Computed properties of Al3BN2As2 (P3m1)

Al3BN2As2 was derived from Al3BN2P2 (P3m1; itself made from AlN by substitution) by replacing P by As.

The geometry is from r2SCAN (our DFT code, 500 eV cutoff) under symmetry constraints. Single-point runs followed with RPA@r2SCAN (VASP). Values from the hybrid HSE06 (our DFT code) and PBEsol (our DFT code) follow a separate relaxation.

Computing times, on virtual CPUs of a shared AMD EPYC server
Method | k-points | One run
r2SCAN (our DFT code) | 14×14×4 | 60 s on 1 CPU
PBEsol (our DFT code) | 14×14×4 | 39 s on 1 CPU
r2SCAN+SOC (our DFT code) | 14×14×4 | 1.9 min on 1 CPU
rMS-RPBEl (VASP) | 14×14×4 | not given
HSE06 (our DFT code) | 11×11×3 | 52 s on 4 CPUs
HISS (our DFT code) | 11×11×3 | 48 s on 4 CPUs
RPA@r2SCAN (VASP) | n/a | not given
One run is the wall time to compute the 8-atom cell from scratch, at fixed geometry with those k-points, plus any analysis of its bands, orbitals and charges, which differs between methods. The RPA's time for a cell covers about twenty starts of its program, on the primitive cell and several k-meshes, which count as one run.

The RPA's numerical error is about 5 meV per atom in a crystal with a clear gap and 15 in one without, or at times three times that, so it doesn't resolve smaller differences. HSE06 tends to make a metal's bands too wide and its moments too large, so a GGA is often nearer to measurement. The density of states is a broadened average over interpolated bands, and can be 20% or more from the value at the Fermi level itself.

Formation energy (eV/atom): r2SCAN gives −0.614, HSE06 gives −0.554, PBEsol gives −0.520, RPA@r2SCAN gives −0.615
Volume per atom (Å³): r2SCAN gives 14.03, HSE06 gives 13.97, PBEsol gives 13.96
Bulk modulus (GPa): HSE06 gives 131, PBEsol gives 121
Density of states at E_F (states/eV per atom): r2SCAN gives 0.06, HSE06 gives 0.06, PBEsol gives 0.15
Shear modulus (GPa): HSE06 gives 76, PBEsol gives 60
Debye temperature from elasticity (K): HSE06 gives 597, PBEsol gives 535
Highest phonon at Γ (cm⁻¹): r2SCAN gives 872, HSE06 gives 903, PBEsol gives 863

It has no band gap in r2SCAN. It has none in HSE06 or HISS either.

At 0 K, r2SCAN finds no imaginary vibration at the zone centre.

The crystal is trigonal (P3m1). Its primitive cell in POSCAR format:
Al3BN2As2
1.0
3.3719 0 0
-1.6859 2.9201 0
0 0 11.4009
B N Al As
1 2 3 2
Direct
0 0 0.7802
0 0 0.4469
0 0 0.9189
0 0 0.2806
0.6667 0.3333 0.4905
0.6667 0.3333 0.9604
0.6667 0.3333 0.1747
0.6667 0.3333 0.708